MgHgTe2 (Imma)

This crystal was modelled from CdHgTe2 (Amm2; itself made from CdTe by substitution) by replacing Cd by Mg, then rearranging the Mg and Hg atoms into a pattern of space group Imma.

How was it computed?
We optimised the atoms and lattice with plane-wave r2SCAN in VASP, keeping the symmetry. For comparison we relaxed it with PBEsol (VASP) and the machine-learned potential PET-MAD-S 1.6.

Computing times, on virtual CPUs of a shared Intel Xeon server
Method | k-points | One run
r2SCAN (VASP) | 5×5×5 | 3.2 min on 8 CPUs
PBEsol (VASP) | 5×5×5 | 4.1 min on 2 CPUs
PET-MAD-S 1.6 | n/a | under 1 s on 1 CPU
One run is the wall time to compute the 16-atom cell from scratch, at fixed geometry with those k-points, plus any analysis of its bands, orbitals and charges, which differs between methods.

A machine-learned potential finds that this structure, once disturbed, distorts and gains at least 126 meV per atom. The density of states is a broadened average over interpolated bands, and can be 20% or more from the value at the Fermi level itself.

Where are the atoms?
data_MgHgTe2
_symmetry_space_group_name_H-M 'Imma'
_symmetry_Int_Tables_number 74
_cell_length_a 8.584
_cell_length_b 11.883
_cell_length_c 8.807
_cell_angle_alpha 90
_cell_angle_beta 90
_cell_angle_gamma 90
loop_
_atom_site_label
_atom_site_fract_x
_atom_site_fract_y
_atom_site_fract_z
Mg1 0.25 0.25 0.25
Mg2 0 0 0.5
Hg1 0.25 0.25 0.75
Te1 0 0.25 0.0212
Te2 0.25 0.0138 0.75
Te3 0 0.25 0.468
Hg2 0 0 0

What is known of its stability?
At 0 K, PET-MAD-S 1.6 finds it unstable, with imaginary vibration at the zone centre (down to 44i cm⁻¹). In r2SCAN another ordering, of space group P4/mmm, lies 21 meV/atom lower.

What does the calculation predict?
Method | Formation energy (eV/atom) | Volume per atom (Å³) | Density of states within 0.4 eV of E_F (states/eV per atom)
r2SCAN | −0.468 | 28.07 | 0.30
PBEsol | −0.395 | 26.74 | 0.38
PET-MAD-S 1.6 | −0.503 | 27.70 | n/a

It has no band gap in r2SCAN, and the states at the Fermi level are mainly Te p.